Relaxed structures: BaLaNO

The amount of P in BaLaNO was varied, by putting it in place of one N atom in cells of 64, 32 and 16 atoms. In each cell the atoms and the lattice relaxed.

BaLaNO (Pmc21), relaxed in rVV10 (VASP) (doubtful: it relaxed to a cell whose proportions differ from the given one's by over 8%):
{"group": "Pmc2_1", "cell": {"a": 4.377, "b": 7.601, "c": 5.738}, "sites": [["Ba", "2a", 0, 0.1683, 0.9745], ["La", "2b", 0.5, 0.3403, 0.4819], ["N", "2b", 0.5, 0.357, 0.9038], ["O", "2a", 0, 0.1942, 0.4477]]}

BaLaNO (Pmc21), relaxed in r2SCAN+D4 (our DFT code) (doubtful: it relaxed to a cell whose proportions differ from the given one's by over 8%):
{"group": "Pmc2_1", "cell": {"a": 4.343, "b": 7.542, "c": 5.682}, "sites": [["Ba", "2a", 0, 0.1696, 0.974], ["La", "2b", 0.5, 0.3409, 0.4823], ["N", "2b", 0.5, 0.3581, 0.9025], ["O", "2a", 0, 0.1942, 0.449]]}

BaLaNO (Pmc21), relaxed in HISS+SOC (our DFT code):
{"group": "Pmc2_1", "cell": {"a": 4.281, "b": 7.466, "c": 5.852}, "sites": [["Ba", "2a", 0, 0.1711, 0.9831], ["La", "2b", 0.5, 0.3419, 0.4916], ["N", "2b", 0.5, 0.3577, 0.8924], ["O", "2a", 0, 0.1915, 0.4408]]}

P substituting for N in BaLaNO (Pmc21), 6.25% P, relaxed in HSE06 (our DFT code):
64
Lattice="0 -0.02 12.2941 -8.5053 -7.3803 6.1602 8.5053 -7.3803 6.1602" pbc="T T T"
Ba -0.006 -1.351 3.056
N -2.126 -2.658 3.842
N 2.142 -2.644 3.779
La 2.157 -2.537 6.14
Ba -4.265 -6.042 6.167
Ba 0.012 -6.042 6.167
La -2.126 -2.484 6.179
Ba 4.255 -6.113 6.342
O 0.063 -1.491 6.612
N -2.126 -4.702 6.874
N 2.118 -4.72 6.892
Ba 4.259 -8.731 9.216
La -2.126 -4.876 9.201
La 2.084 -4.859 9.205
Ba -4.222 -8.686 9.273
Ba -0.031 -8.686 9.273
Ba -0.013 -1.269 9.29
O 4.209 -6.002 9.516
O -4.232 -5.997 9.64
O -0.021 -5.997 9.64
N 2.111 -10.024 9.939
N -2.126 -2.668 9.953
N 2.113 -2.655 9.967
N -2.126 -10.086 10.061
Ba 3.886 -6.353 12.131
La 2.096 -9.917 12.3
Ba -4.199 -6.085 12.337
Ba -0.053 -6.085 12.337
La -2.126 -2.534 12.286
La 2.145 -2.548 12.3
La -2.126 -9.887 12.401
Ba -0.003 -13.493 12.502
O -4.263 -8.762 12.74
O 0.011 -8.762 12.74
O 0.013 -1.469 12.708
O 4.19 -8.871 12.773
N 2.06 -4.761 13.045
N -2.126 -12.085 13.115
N 2.135 -12.1 13.052
N -2.126 -4.719 13.071
La 2.169 -12.239 15.365
Ba -4.318 -8.619 15.383
Ba 0.065 -8.619 15.383
La -2.126 -4.88 15.402
La 2.166 -4.887 15.381
La -2.126 -12.207 15.504
Ba 4.265 -8.649 15.45
O 0.043 -13.382 15.677
O -4.28 -5.96 15.795
O 0.028 -5.96 15.795
O 4.273 -5.983 15.986
N 2.14 -10.036 16.127
N -2.126 -9.884 16.075
Ba 0.366 -13.733 18.291
La -2.126 -9.609 18.331
La 2.107 -9.929 18.46
P -2.126 -12.346 18.861
O 4.24 -8.849 18.868
O -4.261 -8.703 18.859
O 0.008 -8.703 18.859
N 2.193 -12.141 19.205
La 2.086 -12.267 21.541
La -2.126 -12.308 21.752
O -0.021 -13.364 22.147

P substituting for N in BaLaNO (Pmc21), 6.25% P, relaxed in PBEsol (our DFT code):
64
Lattice="0 -0.0173 11.84 -8.5307 -7.3931 5.9311 8.5307 -7.3931 5.9311" pbc="T T T"
Ba -0.011 -1.336 2.988
N 2.142 -2.64 3.602
N -2.133 -2.662 3.654
Ba -4.279 -6.071 5.983
Ba 0.014 -6.071 5.983
La -2.133 -2.487 5.995
La 2.159 -2.527 5.962
Ba 4.264 -6.144 6.128
O 0.047 -1.507 6.334
N -2.133 -4.727 6.579
N 2.131 -4.739 6.6
Ba 4.277 -8.729 8.919
La -2.133 -4.9 8.907
La 2.1 -4.876 8.914
Ba -4.243 -8.68 8.975
Ba -0.023 -8.68 8.975
Ba -0.016 -1.257 8.987
O 4.241 -5.997 9.145
O -4.253 -5.992 9.238
O -0.012 -5.992 9.238
N 2.123 -10.033 9.533
N -2.133 -2.666 9.542
N 2.121 -2.646 9.548
N -2.133 -10.079 9.637
Ba 3.909 -6.369 11.736
La 2.106 -9.92 11.893
Ba -4.219 -6.11 11.92
Ba -0.046 -6.11 11.92
La -2.133 -2.532 11.877
La 2.149 -2.535 11.887
La -2.133 -9.883 11.967
Ba 0.002 -13.537 12.059
O -4.276 -8.786 12.221
O 0.011 -8.786 12.221
O 0.012 -1.479 12.194
O 4.219 -8.9 12.265
N -2.133 -12.12 12.525
N 2.134 -12.132 12.531
N 2.064 -4.763 12.523
N -2.133 -4.742 12.546
La 2.166 -12.269 14.845
La -2.133 -12.236 14.94
Ba 4.281 -8.65 14.919
Ba -4.325 -8.62 14.854
Ba 0.06 -8.62 14.854
La -2.133 -4.906 14.879
La 2.17 -4.902 14.856
O 0.024 -13.39 15.077
O -4.293 -5.964 15.167
O 0.028 -5.964 15.167
O 4.284 -5.984 15.344
N 2.145 -10.039 15.479
N -2.133 -9.912 15.457
Ba 0.356 -13.762 17.668
La -2.133 -9.615 17.716
La 2.116 -9.928 17.818
P -2.133 -12.359 18.104
O 4.254 -8.872 18.125
O -4.281 -8.726 18.125
O 0.015 -8.726 18.125
N 2.202 -12.156 18.454
La 2.095 -12.295 20.787
La -2.133 -12.326 20.982
O -0.019 -13.377 21.275

P substituting for N in BaLaNO (Pmc21), 6.25% P, relaxed in r2SCAN (our DFT code):
64
Lattice="0 -0.0146 11.8151 -8.6548 -7.5123 5.9167 8.6548 -7.5123 5.9167" pbc="T T T"
Ba -0.01 -1.353 3.01
N -2.164 -2.71 3.625
N 2.176 -2.685 3.576
Ba -4.34 -6.175 5.999
Ba 0.013 -6.175 5.999
La 2.187 -2.577 5.958
La -2.164 -2.542 5.988
Ba 4.315 -6.249 6.131
O 0.047 -1.534 6.292
N -2.164 -4.798 6.547
N 2.16 -4.807 6.569
Ba 4.338 -8.865 8.927
La -2.164 -4.963 8.896
La 2.129 -4.939 8.904
Ba -4.302 -8.819 8.979
Ba -0.026 -8.819 8.979
Ba -0.018 -1.273 8.99
O 4.297 -6.088 9.118
O -4.314 -6.081 9.198
O -0.013 -6.081 9.198
N 2.151 -10.198 9.493
N -2.164 -2.712 9.506
N 2.149 -2.689 9.511
N -2.164 -10.245 9.61
Ba 3.977 -6.464 11.75
La 2.14 -10.09 11.874
Ba -4.282 -6.207 11.918
Ba -0.046 -6.207 11.918
La -2.164 -2.582 11.862
La 2.178 -2.581 11.871
Ba 0.013 -13.761 12.048
La -2.164 -10.05 11.958
O 4.281 -9.047 12.209
O -4.342 -8.929 12.175
O 0.015 -8.929 12.175
O 0.011 -1.502 12.153
N -2.164 -12.316 12.451
N 2.168 -12.319 12.486
N -2.164 -4.811 12.497
N 2.092 -4.825 12.476
La 2.198 -12.451 14.821
Ba -4.391 -8.754 14.844
Ba 0.063 -8.754 14.844
La 2.196 -4.963 14.832
La -2.164 -12.433 14.9
Ba 4.345 -8.786 14.907
La -2.164 -4.969 14.854
O 0.03 -13.601 15.035
O -4.351 -6.054 15.119
O 0.023 -6.054 15.119
O 4.334 -6.074 15.29
N 2.178 -10.202 15.428
N -2.164 -10.089 15.388
Ba 0.351 -13.977 17.667
La -2.164 -9.794 17.67
La 2.149 -10.093 17.788
P -2.164 -12.558 18.074
O 4.316 -9.014 18.07
O -4.33 -8.872 18.055
O 0.002 -8.872 18.055
N 2.236 -12.338 18.393
La 2.131 -12.475 20.749
La -2.164 -12.511 20.976
O -0.006 -13.586 21.207

P substituting for N in BaLaNO (Pmc21), 6.25% P, relaxed in r2SCAN+D4 (our DFT code):
64
Lattice="0 -0.0133 11.6589 -8.6556 -7.5242 5.8377 8.6556 -7.5242 5.8377" pbc="T T T"
Ba -0.012 -1.344 2.994
N 2.175 -2.685 3.511
N -2.164 -2.715 3.554
Ba -4.341 -6.193 5.939
Ba 0.013 -6.193 5.939
La -2.164 -2.552 5.922
La 2.186 -2.582 5.896
Ba 4.309 -6.269 6.054
O 0.042 -1.542 6.193
N -2.164 -4.812 6.441
N 2.162 -4.818 6.464
Ba 4.34 -8.868 8.831
La -2.164 -4.97 8.795
La 2.133 -4.943 8.805
Ba -4.305 -8.825 8.877
Ba -0.023 -8.825 8.877
Ba -0.02 -1.271 8.884
O 4.301 -6.091 8.999
O -4.318 -6.085 9.062
O -0.01 -6.085 9.062
N 2.153 -10.209 9.349
N -2.164 -2.716 9.361
N 2.149 -2.687 9.362
N -2.164 -10.252 9.463
Ba 3.981 -6.474 11.629
La 2.141 -10.106 11.733
La -2.164 -2.588 11.722
La 2.176 -2.58 11.728
La -2.164 -10.063 11.81
Ba -4.284 -6.223 11.776
Ba -0.044 -6.223 11.776
Ba 0.019 -13.793 11.891
O 4.286 -9.066 12.03
O -4.342 -8.947 12
O 0.015 -8.947 12
O 0.009 -1.504 11.982
N -2.164 -12.343 12.232
N 2.165 -12.342 12.302
N -2.164 -4.823 12.309
N 2.088 -4.827 12.29
La 2.195 -12.467 14.642
La 2.192 -4.965 14.65
La -2.164 -12.457 14.7
Ba -4.388 -8.763 14.665
Ba 0.061 -8.763 14.665
Ba 4.348 -8.795 14.722
La -2.164 -4.977 14.672
O 0.027 -13.616 14.837
O -4.349 -6.062 14.906
O 0.022 -6.062 14.906
O 4.326 -6.081 15.062
N 2.179 -10.212 15.2
N -2.164 -10.117 15.167
Ba 0.347 -13.998 17.467
La -2.164 -9.82 17.455
La 2.152 -10.104 17.566
P -2.164 -12.581 17.827
O 4.318 -9.028 17.82
O -4.329 -8.892 17.802
O 0.001 -8.892 17.802
N 2.24 -12.351 18.127
La 2.136 -12.489 20.487
La -2.164 -12.525 20.724
O 0.002 -13.605 20.9

P substituting for N in BaLaNO (Pmc21), 6.25% P, relaxed in HISS+SOC (our DFT code):
64
Lattice="0 -0.0178 12.1353 -8.5239 -7.4059 6.0792 8.5239 -7.4059 6.0792" pbc="T T T"
Ba -0.007 -1.346 3.034
N 2.147 -2.647 3.714
N -2.131 -2.659 3.777
Ba -4.273 -6.074 6.104
Ba 0.011 -6.074 6.104
La -2.131 -2.499 6.112
La 2.159 -2.55 6.07
Ba 4.259 -6.144 6.277
O 0.061 -1.495 6.515
N -2.131 -4.726 6.768
N 2.12 -4.739 6.788
Ba 4.268 -8.752 9.113
La -2.131 -4.886 9.091
La 2.087 -4.866 9.096
Ba -4.231 -8.706 9.172
Ba -0.031 -8.706 9.172
Ba -0.012 -1.261 9.189
O 4.216 -6.022 9.377
O -4.242 -6.015 9.503
O -0.02 -6.015 9.503
N 2.115 -10.053 9.793
N -2.131 -2.671 9.806
N 2.119 -2.656 9.823
N -2.131 -10.114 9.916
Ba 3.898 -6.379 11.989
La 2.102 -9.956 12.15
La -2.131 -2.549 12.135
Ba -4.21 -6.113 12.195
Ba -0.052 -6.113 12.195
La 2.15 -2.561 12.152
La -2.131 -9.923 12.251
Ba 0.003 -13.55 12.356
O 0.012 -1.473 12.529
O 4.201 -8.901 12.594
O -4.274 -8.791 12.559
O 0.012 -8.791 12.559
N -2.131 -12.133 12.911
N 2.142 -12.145 12.867
N 2.066 -4.78 12.859
N -2.131 -4.739 12.886
La 2.175 -12.272 15.175
Ba -4.327 -8.639 15.2
Ba 0.065 -8.639 15.2
La -2.131 -4.887 15.215
La 2.17 -4.895 15.193
La -2.131 -12.248 15.3
Ba 4.274 -8.666 15.268
O 0.046 -13.428 15.456
O -4.287 -5.979 15.577
O 0.025 -5.979 15.577
N -2.131 -9.921 15.847
O 4.276 -6 15.77
N 2.143 -10.062 15.902
Ba 0.364 -13.785 18.068
La -2.131 -9.656 18.101
La 2.112 -9.966 18.232
P -2.131 -12.395 18.606
O 4.25 -8.879 18.608
O -4.267 -8.736 18.6
O 0.005 -8.736 18.6
N 2.196 -12.186 18.938
La 2.092 -12.301 21.272
La -2.131 -12.34 21.491
O -0.014 -13.406 21.849

P substituting for N in BaLaNO (Pmc21), 12.5% P, relaxed in HSE06 (our DFT code):
32
Lattice="0 7.3997 -6.236 0 -7.3694 -6.1964 -8.5083 -0.0151 6.2162" pbc="T T T"
Ba -0.041 -1.343 -9.312
N -2.127 -2.713 -8.454
Ba -4.621 1.053 -6.442
La -2.127 5.173 -6.372
La -2.127 -2.455 -6.116
Ba -0.032 -6.02 -6.002
O -4.359 -1.466 -5.765
P -2.127 2.433 -5.795
O -0.006 6.064 -5.786
N -6.373 2.666 -5.457
N -2.127 -4.62 -5.347
La -6.444 -4.838 -3.125
Ba -4.306 -1.191 -3.124
La -6.318 2.546 -3.144
Ba -4.213 6.026 -3.116
La -2.127 -4.786 -2.98
La -2.127 2.465 -2.9
O -4.304 -5.979 -2.81
O -8.459 1.406 -2.83
O -4.24 1.439 -2.481
O -0.014 1.439 -2.481
N -6.391 -2.626 -2.378
N -2.127 -2.474 -2.391
N -6.371 4.759 -2.398
Ba -8.142 1.038 -0.226
La -6.318 -2.555 -0.017
La -6.444 4.829 -0.037
Ba -4.222 1.35 0.194
O -4.248 -1.336 0.45
O -8.403 -1.481 0.451
N -6.39 2.651 0.759
Ba -8.456 -1.206 3.093

P substituting for N in BaLaNO (Pmc21), 12.5% P, relaxed in PBEsol (our DFT code):
32
Lattice="0 7.3795 -6.0766 0 -7.3475 -6.0359 -8.5017 -0.016 6.0563" pbc="T T T"
Ba -0.043 -1.318 -9.045
N -2.125 -2.696 -8.273
Ba -4.621 1.041 -6.253
La -2.125 5.171 -6.159
La -2.125 -2.438 -5.942
Ba -0.03 -6.017 -5.833
P -2.125 2.421 -5.707
O -4.34 -1.469 -5.636
N -2.125 -4.624 -5.257
N -6.374 2.657 -5.333
La -6.438 -4.836 -3.008
Ba -4.299 -1.181 -3.015
La -6.315 2.528 -3.028
Ba -4.208 6.029 -3.009
La -2.125 -4.785 -2.883
O -4.29 -5.95 -2.755
O -8.463 1.413 -2.776
La -2.125 2.447 -2.821
O -4.234 1.434 -2.45
O -0.017 1.434 -2.45
N -6.362 4.756 -2.362
N -6.391 -2.608 -2.341
N -2.125 -2.469 -2.333
Ba -8.131 1.025 -0.197
La -6.319 -2.532 0.016
La -6.434 4.831 -0.004
Ba -4.221 1.33 0.203
O -8.412 -1.485 0.421
O -4.254 -1.336 0.419
O -8.499 6.028 0.399
N -6.379 2.641 0.724
Ba -8.454 -1.196 3.041

P substituting for N in BaLaNO (Pmc21), 12.5% P, relaxed in r2SCAN (our DFT code):
32
Lattice="0 7.4626 -6.1251 0 -7.434 -6.0886 -8.6039 -0.0143 6.1068" pbc="T T T"
Ba -0.045 -1.344 -9.119
N -2.151 -2.738 -8.337
Ba -4.674 1.055 -6.304
La -2.151 5.212 -6.225
La -2.151 -2.476 -5.988
Ba -0.025 -6.087 -5.868
O -4.397 -1.487 -5.689
P -2.151 2.44 -5.735
O -0.006 6.11 -5.718
N -6.445 2.697 -5.377
N -2.151 -4.672 -5.304
La -6.388 2.568 -3.058
La -6.518 -4.88 -3.04
Ba -4.353 -1.19 -3.035
Ba -4.257 6.09 -3.03
La -2.151 -4.836 -2.915
O -4.345 -6.024 -2.791
O -8.561 1.425 -2.81
La -2.151 2.48 -2.824
O -4.29 1.454 -2.461
O -0.012 1.454 -2.461
N -6.469 -2.642 -2.362
N -2.151 -2.504 -2.365
N -6.437 4.806 -2.38
Ba -8.232 1.04 -0.197
La -6.395 -2.567 0.012
La -6.511 4.882 -0.006
Ba -4.277 1.347 0.221
O -8.509 -1.501 0.418
O -4.296 -1.353 0.408
N -6.461 2.682 0.73
Ba -8.553 -1.204 3.072

P substituting for N in BaLaNO (Pmc21), 12.5% P, relaxed in r2SCAN+D4 (our DFT code):
32
Lattice="0 7.4553 -6.0762 0 -7.4278 -6.0412 -8.5962 -0.0138 6.0587" pbc="T T T"
Ba -0.046 -1.336 -9.039
N -2.149 -2.732 -8.285
Ba -4.672 1.051 -6.243
La -2.149 5.199 -6.163
La -2.149 -2.474 -5.936
Ba -0.023 -6.088 -5.819
P -2.149 2.427 -5.697
O -0.006 6.102 -5.68
O -4.389 -1.487 -5.648
N -2.149 -4.677 -5.285
N -6.441 2.696 -5.342
La -6.511 -4.873 -3.007
Ba -4.347 -1.187 -3.001
La -6.384 2.568 -3.025
Ba -4.252 6.092 -2.997
La -2.149 -4.836 -2.892
O -4.34 -6.016 -2.772
O -8.555 1.426 -2.789
La -2.149 2.478 -2.793
O -4.29 1.453 -2.451
O -0.008 1.453 -2.451
N -6.465 -2.634 -2.353
N -2.149 -2.507 -2.351
N -6.43 4.807 -2.37
Ba -8.222 1.037 -0.184
La -6.392 -2.561 0.02
La -6.503 4.881 0.003
Ba -4.276 1.339 0.223
O -8.506 -1.501 0.411
O -4.292 -1.354 0.396
N -6.453 2.682 0.716
Ba -8.548 -1.201 3.058

P substituting for N in BaLaNO (Pmc21), 12.5% P, relaxed in HISS+SOC (our DFT code):
32
Lattice="0 7.4046 -6.1827 0 -7.3769 -6.1466 -8.5209 -0.0139 6.1647" pbc="T T T"
Ba -0.042 -1.339 -9.224
N -2.13 -2.713 -8.397
Ba -4.629 1.049 -6.387
La -2.13 5.165 -6.313
La -2.13 -2.46 -6.059
Ba -0.028 -6.035 -5.936
P -2.13 2.42 -5.754
O -4.363 -1.466 -5.723
O -0.008 6.064 -5.744
N -6.378 2.666 -5.42
N -2.13 -4.63 -5.323
La -6.457 -4.837 -3.094
Ba -4.313 -1.183 -3.086
La -6.324 2.554 -3.112
Ba -4.219 6.038 -3.078
La -2.13 -4.789 -2.957
La -2.13 2.471 -2.861
O -4.311 -5.985 -2.804
O -8.47 1.405 -2.822
O -4.25 1.44 -2.457
O -0.01 1.44 -2.457
N -6.402 -2.623 -2.368
N -2.13 -2.476 -2.38
N -6.38 4.767 -2.386
Ba -8.152 1.035 -0.222
La -6.328 -2.559 -0.011
La -6.453 4.832 -0.029
Ba -4.232 1.342 0.211
O -8.418 -1.48 0.442
O -4.252 -1.341 0.438
N -6.404 2.652 0.744
Ba -8.469 -1.197 3.079

P substituting for N in BaLaNO (Pmc21), 25% P, relaxed in HSE06 (our DFT code):
16
Lattice="4.3166 0.0664 -6.2569 -4.3166 0.0664 -6.2569 0 7.4112 -0.0885" pbc="T T T"
O -0.053 6.137 -12.118
Ba 0.085 6.191 -9.475
La 2.158 2.612 -9.359
La -2.158 2.661 -9.235
O 0.088 1.497 -8.929
N -2.158 5.018 -8.735
N 2.158 4.759 -8.576
La -2.158 5.362 -6.497
Ba 0.324 1.199 -6.3
Ba 3.993 1.199 -6.3
La 2.158 4.867 -6.211
P -2.158 2.65 -5.956
O 0.053 6.071 -5.861
N 2.158 2.722 -5.34
Ba -0.085 6.125 -3.218
O -0.088 1.431 -2.672

P substituting for N in BaLaNO (Pmc21), 25% P, relaxed in PBEsol (our DFT code):
16
Lattice="4.3034 0.0695 -6.1337 -4.3034 0.0695 -6.1337 0 7.3633 -0.0909" pbc="T T T"
O -0.053 6.097 -11.891
Ba 0.084 6.163 -9.272
La 2.152 2.584 -9.159
La -2.152 2.632 -9.043
O 0.068 1.497 -8.777
N -2.152 4.985 -8.574
N 2.152 4.741 -8.43
La -2.152 5.349 -6.338
Ba 0.321 1.187 -6.166
Ba 3.982 1.187 -6.166
La 2.152 4.859 -6.073
P -2.152 2.638 -5.861
O 0.053 6.027 -5.757
N 2.152 2.705 -5.267
Ba -0.084 6.093 -3.139
O -0.068 1.428 -2.643

P substituting for N in BaLaNO (Pmc21), 25% P, relaxed in r2SCAN (our DFT code):
16
Lattice="4.3556 0.0688 -6.1909 -4.3556 0.0688 -6.1909 0 7.4499 -0.09" pbc="T T T"
O -0.049 6.169 -12.013
Ba 0.089 6.231 -9.357
La 2.178 2.621 -9.236
La -2.178 2.668 -9.131
O 0.076 1.507 -8.862
N -2.178 5.044 -8.662
N 2.178 4.786 -8.495
La -2.178 5.399 -6.414
Ba 0.321 1.204 -6.212
Ba 4.035 1.204 -6.212
La 2.178 4.908 -6.124
P -2.178 2.669 -5.902
O 0.049 6.1 -5.822
N 2.178 2.744 -5.309
Ba -0.089 6.162 -3.166
O -0.076 1.438 -2.671

P substituting for N in BaLaNO (Pmc21), 25% P, relaxed in rVV10 (VASP):
16
Lattice="4.3801 0.0645 -6.2235 -4.3801 0.0645 -6.2235 0 7.4873 -0.085" pbc="T T T"
O -0.05 6.184 -12.067
Ba 0.085 6.27 -9.398
La 2.19 2.626 -9.29
La -2.19 2.667 -9.174
O 0.069 1.51 -8.91
N -2.19 5.067 -8.708
N 2.19 4.818 -8.552
La -2.19 5.418 -6.426
Ba 0.317 1.198 -6.242
Ba 4.063 1.198 -6.242
La 2.19 4.934 -6.152
P -2.19 2.67 -5.936
O 0.05 6.12 -5.844
N 2.19 2.744 -5.342
Ba -0.085 6.206 -3.175
O -0.069 1.445 -2.687

P substituting for N in BaLaNO (Pmc21), 25% P, relaxed in r2SCAN+D4 (our DFT code):
16
Lattice="4.3496 0.0695 -6.155 -4.3496 0.0695 -6.155 0 7.4348 -0.0904" pbc="T T T"
O -0.048 6.157 -11.946
Ba 0.09 6.222 -9.298
La 2.175 2.617 -9.176
La -2.175 2.661 -9.078
O 0.071 1.505 -8.817
N -2.175 5.035 -8.619
N 2.175 4.782 -8.45
La -2.175 5.39 -6.372
Ba 0.32 1.199 -6.171
Ba 4.03 1.199 -6.171
La 2.175 4.903 -6.082
P -2.175 2.663 -5.871
O 0.048 6.087 -5.791
N 2.175 2.738 -5.29
Ba -0.09 6.153 -3.143
O -0.071 1.435 -2.662

P substituting for N in BaLaNO (Pmc21), 25% P, relaxed in HISS+SOC (our DFT code):
16
Lattice="4.3158 0.0646 -6.228 -4.3158 0.0646 -6.228 0 7.411 -0.086" pbc="T T T"
O -0.051 6.134 -12.062
Ba 0.086 6.197 -9.423
La 2.158 2.618 -9.309
La -2.158 2.659 -9.193
O 0.086 1.493 -8.89
N -2.158 5.019 -8.702
N 2.158 4.76 -8.537
La -2.158 5.354 -6.468
Ba 0.324 1.191 -6.265
Ba 3.992 1.191 -6.265
La 2.158 4.863 -6.173
P -2.158 2.642 -5.93
O 0.051 6.069 -5.834
N 2.158 2.716 -5.325
Ba -0.086 6.133 -3.195
O -0.086 1.428 -2.662
